Relaxed structures: Si3N4

Films of Si3N4 with (0001) faces were cut to different thicknesses. Each has the bulk's composition, and bare surfaces. The in-plane lattice was held at the bulk's, and all atoms relaxed.

The (0001) surface of Si3N4 (P63/m), 4.3 Å film, relaxed in LDA (VASP):
21
Lattice="7.5903 0 0 -3.7951 6.5734 0 0 0 15.8929" pbc="T T F"
N 3.795 2.191 6.156
N -0.834 2.146 6.477
N 2.353 4.778 6.477
N -1.519 6.223 6.477
Si 2.386 1.244 6.637
Si 5.32 1.445 6.637
Si 3.679 3.885 6.637
N 4.978 0.366 7.946
N 1.623 2.079 7.946
Si -0.086 2.647 7.946
N 4.784 4.128 7.946
N 0 4.382 7.946
Si 1.545 5.175 7.946
Si -1.46 5.324 7.946
Si 2.386 1.244 9.256
Si 5.32 1.445 9.256
Si 3.679 3.885 9.256
N -0.834 2.146 9.416
N 2.353 4.778 9.416
N -1.519 6.223 9.416
N 3.795 2.191 9.737

The (0001) surface of Si3N4 (P63/m), 5.8 Å film, relaxed in LDA (VASP):
28
Lattice="7.5903 0 0 -3.7951 6.5734 0 0 0 17.3393" pbc="T T F"
N 3.795 2.191 6.265
N -0.964 2.209 6.432
N 2.364 4.634 6.432
N -1.4 6.303 6.432
Si 2.378 1.307 6.736
Si 5.269 1.406 6.736
Si 3.738 3.86 6.736
Si -0.142 2.66 7.817
Si 1.563 5.12 7.817
Si -1.42 5.367 7.817
N 0 4.382 7.929
N 5.159 0.272 7.984
N 1.452 1.97 7.984
N 4.775 4.331 7.984
N -0.98 2.242 9.355
N 3.795 2.191 9.41
N 2.344 4.604 9.355
N -1.364 6.301 9.355
Si 5.216 1.207 9.522
Si 2.232 1.453 9.522
Si 3.938 3.914 9.522
Si 0.057 2.713 10.603
Si -1.474 5.167 10.603
Si 1.417 5.266 10.603
N 5.195 0.27 10.907
N 1.431 1.939 10.907
N 4.759 4.364 10.907
N 0 4.382 11.074

The (0001) surface of Si3N4 (P63/m), 7.2 Å film, relaxed in LDA (VASP):
35
Lattice="7.5903 0 0 -3.7951 6.5734 0 0 0 18.7857" pbc="T T F"
N 3.795 2.191 6.216
N -0.966 2.193 6.464
N 2.379 4.64 6.464
N -1.413 6.313 6.464
Si 2.359 1.327 6.684
Si 5.261 1.38 6.684
Si 3.765 3.867 6.684
N 5.101 0.249 7.94
N 1.46 2.032 7.94
Si -0.172 2.669 7.873
N 4.824 4.293 7.94
N 0 4.382 7.915
Si 1.569 5.089 7.873
Si -1.397 5.388 7.873
Si 5.229 1.191 9.393
Si 2.212 1.449 9.393
N -0.915 2.133 9.393
N 3.795 2.191 9.393
Si 3.944 3.933 9.393
N 2.405 4.715 9.393
N -1.491 6.299 9.393
N 5.101 0.249 10.846
N 1.46 2.032 10.846
N 4.824 4.293 10.846
Si -0.172 2.669 10.912
N 0 4.382 10.871
Si 1.569 5.089 10.912
Si -1.397 5.388 10.912
Si 2.359 1.327 12.102
Si 5.261 1.38 12.102
Si 3.765 3.867 12.102
N -0.966 2.193 12.322
N 2.379 4.64 12.322
N -1.413 6.313 12.322
N 3.795 2.191 12.57
